Crystal record: ZrMoSe5 (I4mm)

This crystal was modelled from ZrMoO5 (I4mm; itself made from Ta2O5 by substitution) by replacing O by Se.

Method
Structure relaxed by PBEsol in the program VASP. Relaxed separately: the machine-learned potential PET-MAD-S 1.6.

Computing times, on virtual CPUs of a shared server
Method | k-points | One run
PBEsol (VASP) | 7×7×7 | 2.9 min on 4 CPUs
SCAN (VASP) | 7×7×7 | 8.9 min on 6 CPUs
PET-MAD-S 1.6 | n/a | under 1 s on 1 CPU
One run is the wall time to compute the 7-atom cell from scratch, at fixed geometry with those k-points, plus any analysis of its bands, orbitals and charges, which differs between methods.

A machine-learned potential finds that this structure, once disturbed, distorts and gains at least 207 meV per atom. The density of states is a broadened average over interpolated bands, and can be 20% or more from the value at the Fermi level itself.

Structure
Tetragonal, I4mm (No. 107), with a = 6.736 Å, c = 12.379 Å
Se 2a (0, 0, 0.9904), 8c (0.255, 0.255, 0.2542)
Zr 2a (0, 0, 0.1909)
Mo 2a (0, 0, 0.8019)

Properties
Property | Method and value
Formation energy (eV/atom) | PBEsol gives −0.232
Volume per atom (Å³) | PBEsol gives 40.12, PET-MAD-S 1.6 gives 41.10
Density of states at E_F (states/eV per atom) | PBEsol gives 0.63

It has no band gap in PBEsol, and the states at the Fermi level are mainly Mo d and Se p.

Stability
At 0 K, PET-MAD-S 1.6 finds it unstable, with imaginary vibration at the zone centre (down to 44i cm⁻¹).